Relaxed structures: Ca4In3

Films of Ca4In3 were cut with (10-10) or (11-20) faces. Each has the bulk's composition, and bare surfaces. Indices refer to the conventional cell of the ordered crystal (R-3). On the cubic axes of the simpler crystal in which Ca and In aren't told apart, (10-10) is of the type {541} and (11-20) is of the type {321}. The in-plane lattice was held at the bulk's, and all atoms relaxed.

Ca4In3 (R-3), relaxed in PBEsol:
{"group": "R-3", "cell": {"a": 14.451, "c": 6.621}, "sites": [["Ca", "3a", 0, 0, 0], ["Ca", "3b", 0, 0, 0.5], ["Ca", "18f", 0.0511, 0.7988, 0.1676], ["In", "18f", 0.0466, 0.8236, 0.673]]}

The (10-10) surface of Ca4In3 (R-3), 8.3 Å film, relaxed in r2SCAN:
28
Lattice="6.6837 0 0 0 14.6395 0 0 0 21.0992" pbc="T T F"
Ca 1.212 12.657 6.623
Ca 5.934 1.346 7.125
In 4.561 12.905 7.079
Ca 4.496 7.438 7.259
In 6.187 4.567 7.53
In 2.513 0.681 7.726
Ca 2.885 3.945 7.819
In 2.767 10.273 8.17
Ca 1.159 7.283 8.566
Ca 6.028 10.561 8.949
In 6.615 13.781 9.589
In 4.456 1.819 10.058
Ca 3.189 13.134 10.076
Ca 1.169 2.123 10.485
Ca 5.515 5.197 10.614
In 2.228 5.5 11.041
Ca 3.495 8.825 11.023
In 0.069 8.178 11.51
Ca 0.655 11.398 12.151
Ca 5.524 0.037 12.533
In 3.917 11.686 12.93
Ca 3.799 3.375 13.28
In 4.171 6.638 13.373
In 0.497 2.753 13.569
Ca 2.188 14.521 13.84
Ca 0.75 5.974 13.974
In 2.123 9.055 14.02
Ca 5.472 9.302 14.476

The (10-10) surface of Ca4In3 (R-3), 8.3 Å film, relaxed in PBEsol:
28
Lattice="6.6212 0 0 0 14.4512 0 0 0 21.0992" pbc="T T F"
Ca 1.177 12.464 6.658
Ca 5.846 1.26 7.145
In 4.496 12.678 7.123
Ca 4.482 7.316 7.404
In 2.488 0.666 7.706
In 6.195 4.418 7.706
Ca 2.92 3.902 7.869
In 2.739 10.141 8.216
Ca 1.159 7.177 8.596
Ca 5.976 10.401 8.982
In 6.554 13.591 9.592
In 4.428 1.834 10.056
Ca 3.161 12.992 10.08
Ca 1.149 2.104 10.388
Ca 5.472 5.122 10.711
In 2.193 5.391 11.044
Ca 3.46 8.685 11.019
In 0.067 8.086 11.507
Ca 0.645 11.276 12.117
Ca 5.462 0.048 12.503
In 3.882 11.536 12.883
Ca 3.701 3.324 13.23
In 0.426 2.808 13.393
In 4.134 6.56 13.393
Ca 2.14 14.361 13.695
Ca 0.776 5.965 13.954
In 2.125 8.999 13.977
Ca 5.444 9.213 14.441

The (11-20) surface of Ca4In3 (R-3), 14.5 Å film, relaxed in r2SCAN:
28
Lattice="6.6837 0 0 -2.2279 8.4521 0 0 0 26.7805" pbc="T T F"
Ca 0.85 4.982 6.55
In 4.302 4.279 7.015
Ca 2.882 1.394 7.207
In -0.343 2.195 7.851
Ca 3.904 7.379 8.225
In 0.601 7.171 8.858
Ca 2.36 4.258 9.624
Ca -0.96 4.474 10.027
In 4.429 1.32 10.251
Ca 1.1 1.061 10.741
In 4.273 6.647 11.868
Ca 1.069 6.792 11.995
In 0.325 3.579 12.816
Ca 3.515 3.51 13.018
Ca 5.396 0.716 13.763
In 1.903 0.647 13.964
Ca -1.069 5.886 14.786
In 2.411 6.032 14.912
Ca 1.128 3.165 16.039
In 4.482 2.906 16.53
Ca 0.96 8.205 16.753
Ca 4.324 8.42 17.157
In -0.601 5.507 17.923
Ca 2.78 5.299 18.555
In 2.571 2.031 18.929
Ca -0.654 2.832 19.573
In 2.382 8.399 19.766
Ca -0.85 7.696 20.23

The (11-20) surface of Ca4In3 (R-3), 14.5 Å film, relaxed in PBEsol:
28
Lattice="6.6212 0 0 -2.2071 8.3434 0 0 0 26.7805" pbc="T T F"
Ca 0.86 4.923 6.627
In 4.279 4.243 7.087
Ca 2.878 1.383 7.291
In -0.331 2.155 7.905
Ca 3.876 7.282 8.288
In 0.588 7.08 8.937
Ca 2.365 4.213 9.668
Ca -0.929 4.394 10.071
In 4.419 1.265 10.33
Ca 1.116 1.063 10.761
In 4.251 6.589 11.841
Ca 1.071 6.685 12.035
In 0.329 3.515 12.839
Ca 3.49 3.474 13.019
Ca 5.338 0.698 13.761
In 1.878 0.657 13.942
Ca -1.071 5.83 14.746
In 2.37 5.926 14.94
Ca 1.091 3.109 16.02
In 4.41 2.907 16.451
Ca 0.929 8.121 16.71
Ca 4.257 8.302 17.113
In -0.588 5.435 17.843
Ca 2.746 5.234 18.493
In 2.538 2.016 18.876
Ca -0.671 2.788 19.49
In 2.342 8.272 19.694
Ca -0.86 7.592 20.153
